Relaxed structures: SrNbRu2Si2

The amount of Bi in SrNbRu2Si2 was varied, by putting it in place of one Si atom (site 2 of 2) in cells of 24 and 12 atoms. In each cell the atoms and the lattice relaxed.

Bi substituting for Si (site 2 of 2) in SrNbRu2Si2 (P4mm), 12.5% Bi, relaxed in PBE (VASP):
{"group": "I4mm", "cell": {"a": 8.246, "c": 14.356}, "sites": [["Bi", "2a", 0, 0, 0.619], ["Nb", "2a", 0, 0, 0.3722], ["Nb", "2a", 0, 0, 0.8559], ["Nb", "4b", 0, 0.5, 0.3707], ["Ru", "8d", 0, 0.2506, 0.9922], ["Ru", "8d", 0, 0.2517, 0.4765], ["Si", "2a", 0, 0, 0.0802], ["Si", "4b", 0, 0.5, 0.0835], ["Si", "8c", 0.2362, 0.2362, 0.8958], ["Sr", "8c", 0.2365, 0.2365, 0.1766]]}

Bi substituting for Si (site 2 of 2) in SrNbRu2Si2 (P4mm), 25% Bi, relaxed in PBE (VASP):
12
Lattice="-4.1762 4.1762 0 4.1762 4.1762 0 0 -4.1762 -7.2278" pbc="T T T"
Ru 0 -2.108 -6.961
Ru -2.108 0 -6.961
Ru 2.108 0 -6.961
Ru 0 2.108 -6.961
Si -2.088 2.088 -5.694
Si 2.088 2.088 -5.694
Nb 0 0 -5.373
Nb 0 4.176 -5.375
Sr -2.088 2.088 -2.525
Sr 2.088 2.088 -2.525
Bi 0 4.176 -1.63
Si 0 0 -1.163
